Cd7SeSTe5 (Cm)

Cd7SeSTe5 was modelled from Hg7S2Te5 (Cm; itself made from HgTe by substitution) by replacing 50% of the S by Se in an ordered pattern, then replacing Hg by Cd.

The geometry is from r2SCAN (VASP, 450 eV cutoff) under symmetry constraints. Single-point runs followed with the hybrid HSEsol (VASP). Values from LDA (VASP) follow a separate relaxation.

Computing times, on virtual CPUs of a shared server
Method | k-points | One run
r2SCAN (VASP) | 6×6×3 | not given
r2SCAN (GPAW) | 6×6×3 | 45 min on 8 CPUs
LDA (VASP) | 6×6×3 | not given
SCAN (VASP) | 6×6×3 | not given
HSEsol (VASP) | 3×3×2 | not given
One run is the wall time to compute the 14-atom cell from scratch, at fixed geometry with those k-points, plus any analysis of its bands, orbitals and charges, which differs between methods.

Spin-orbit coupling is left out of the properties listed below, though the crystal holds Te. The formation energy's elemental references include the S8 molecule.

data_Cd7SeSTe5
_symmetry_space_group_name_H-M 'Cm'
_symmetry_Int_Tables_number 8
_cell_length_a 19.634
_cell_length_b 4.533
_cell_length_c 11.073
_cell_angle_alpha 90
_cell_angle_beta 111.69
_cell_angle_gamma 90
loop_
_atom_site_label
_atom_site_fract_x
_atom_site_fract_y
_atom_site_fract_z
Se1 0.7134 0 0.3825
S1 0.285 0 0.1165
Te1 0.4209 0 0.5318
Te2 0.5805 0 0.9644
Te3 0.8555 0 0.8323
Te4 0.9989 0 0.2495
Te5 0.147 0 0.6736
Cd1 0.0045 0 0.999
Cd2 0.1488 0 0.4187
Cd3 0.2849 0 0.8847
Cd4 0.4193 0 0.2748
Cd5 0.5689 0 0.7018
Cd6 0.7265 0 0.1495
Cd7 0.8459 0 0.5709

Method | Band gap (eV) | Formation energy (eV/atom) | Volume per atom (Å³) | Harmonic-mean electron mass (m_e)
r2SCAN | 0.93 | −0.607 | 32.70 | 0.094
HSEsol | 1.17 | n/a | n/a | n/a
LDA | 0.40 | −0.414 | 30.77 | 0.049

In r2SCAN the gap is direct; the valence edge is mainly Te p; the conduction edge is mainly Cd s and Te s.

At 0 K, the machine-learned potential PET-MAD-S 1.6 finds no imaginary vibration in a supercell of 28 atoms.